Orthorhombic Eu2Zn5In from first principles

The starting structure is that of La2Zn5Sn (Cmcm), with La replaced by Eu, and Sn replaced by In.

Method
VASP relaxed the atoms and the lattice in PBE+U, with PBE PAW potentials (Zn, In_d, Eu), a 520 eV cutoff, Gaussian smearing of 0.1 eV, U = 6 eV on Eu f and 6×6×3 k-points along the computed cell's own vectors. The spins are collinear and spin–orbit coupling is left out, so no moment has an orbital part. An atom's moment is the part within a sphere round it, so the atoms' moments needn't add up to the cell's. In a test, a search of spin orders like the one below ended with antiparallel spins for three in four known antiferromagnets, and with parallel ones for seven in eight ferromagnets.

Computing times, on virtual CPUs of a shared Intel Xeon server
Method | k-points | Work | Runs | Total CPU time
PBE+U (VASP) | 6×6×3 | 1 cell of 16 atoms, relaxed | 6 | 53 h
A total includes any relaxation, mostly from another method's geometry, and further runs for band edges, spin states, other properties or references, whose cells and meshes can differ.

The PBE+U formation energy is against the pure elements, each relaxed by the same method, and has no fitted corrections. In a test on known compounds, such values lay typically 0.05 eV per atom from measured enthalpies, and over 0.18 in one case of ten. It doesn't show whether the crystal is stable against other compounds.

Structure
The crystal is orthorhombic (Cmcm). Its 16-atom cell in fractional coordinates:
a, b, c = 8.777, 8.777, 9.369 Å; α, β, γ = 90°, 90°, 149.81°
Zn 0.8155 0.1845 0.89
Zn 0.1845 0.8155 0.11
Zn 0.8155 0.1845 0.61
Zn 0.1845 0.8155 0.39
Zn 0.6565 0.3435 0.9875
Zn 0.3435 0.6565 0.0125
Zn 0.6565 0.3435 0.5125
Zn 0.3435 0.6565 0.4875
Zn 0.3964 0.6036 0.75
Zn 0.6036 0.3964 0.25
In 0.5588 0.4412 0.75
In 0.4412 0.5588 0.25
Eu 0.2062 0.7938 0.75
Eu 0.7938 0.2062 0.25
Eu 0 0 0
Eu 0 0 0.5

Spin moments in μB, in the same order of atoms:
PBE+U: 0.02 0.02 0.02 0.02 0.00 0.00 0.00 0.00 0.00 0.00 0.02 0.02 6.73 6.73 6.76 6.76

Results
Property | Method and value
Net spin moment of the 16-atom cell | PBE+U gives 29.16 μB
Formation energy | PBE+U gives −0.268 eV/atom
Volume | PBE+U gives 22.69 Å³ per atom

In PBE+U the state given has parallel spins, and no gap or one of under 0.1 eV. Its spins started with sizes of 7 μB on Eu. The crystal was first relaxed from a start with parallel spins, and two other patterns of signs were then tried at that geometry. The first state is the one given. The nearest other had antiparallel spins that don't cancel, with a net moment of 14.66 μB for this cell, and lay 3 meV per atom of Eu above it. So small a difference leaves the true order open. The relaxation kept the symmetry of the atoms and their starting spins. Any distortions of under 0.02 Å were then averaged out.